Orthorhombic Ni2GaAl2Pb5 from first principles

The starting structure is that of GaAl4Sb5 (Imm2), with the Al on one of its sites replaced by Ni, and Sb replaced by Pb.

Method
VASP relaxed the atoms and the lattice in PBE, with PBE PAW potentials (Al, Ni_pv, Ga_d, Pb_d), a 520 eV cutoff, Gaussian smearing of 0.1 eV and 8×8×8 k-points along the computed cell's own vectors. The spins are collinear and spin–orbit coupling is left out, so no moment has an orbital part. An atom's moment is the part within a sphere round it, so the atoms' moments needn't add up to the cell's.

Computing times, on virtual CPUs of a shared server
Method | k-points | Work | Runs | Total CPU time
PBE (VASP) | 8×8×8 | 1 cell of 10 atoms, relaxed | 9 | 10 h
A total includes any relaxation, mostly from another method's geometry, and further runs for band edges, spin states, other properties or references, whose cells and meshes can differ.

A machine-learned potential finds that the relaxed structure, once disturbed, distorts and gains about 93 meV per atom or more. The atoms moved far, or the cell changed much in shape, as it relaxed. So its bonds may not be those of the starting structure. The PBE formation energy is against the pure elements, each relaxed by the same method, and has no fitted corrections. In a test on known compounds, such values lay typically 0.05 eV per atom from measured enthalpies, and over 0.18 in one case of ten.

Results
Net spin moment of the 10-atom cell: PBE gives 0.00 μB
Formation energy: PBE gives 0.067 eV/atom
Volume: PBE gives 24.47 Å³ per atom

In PBE the state given has no atom with a moment of 0.1 μB or more, and no gap or one of under 0.1 eV. Its spins started with sizes of 1.5 μB on Ni. The crystal was first relaxed from a start with parallel spins, and two other patterns of signs were then tried at that geometry. Both ended with much the same moments as the first. An order that wasn't tried may lie lower. The relaxation kept the symmetry of the atoms and their starting spins. Any distortions of under 0.02 Å were then averaged out.

As the formation energy is positive, the crystal is unstable against its elements in this method.

Structure
The crystal is orthorhombic (Imm2). Its 10-atom cell in JSON:
{"lattice_angstrom": [[-3.4653, 0.0, 0.0], [0.0, 0.0, -6.4498], [1.7326, -10.9486, -3.2249]], "species": ["Al", "Al", "Ni", "Ni", "Ga", "Pb", "Pb", "Pb", "Pb", "Pb"], "fractional": [[0.281, 0.5703, 0.562], [0.719, 0.1323, 0.438], [0.7976, 0.306, 0.5952], [0.2024, 0.9012, 0.4048], [0.0, 0.0038, 0.0], [0.5, 0.6253, 0.0], [0.902, 0.412, 0.804], [0.3374, 0.9542, 0.6748], [0.6626, 0.629, 0.3252], [0.098, 0.2159, 0.196]]}

Spin moments in μB, in the same order of atoms:
PBE: 0.00 0.00 0.00 0.00 0.00 0.00 0.00 0.00 0.00 0.00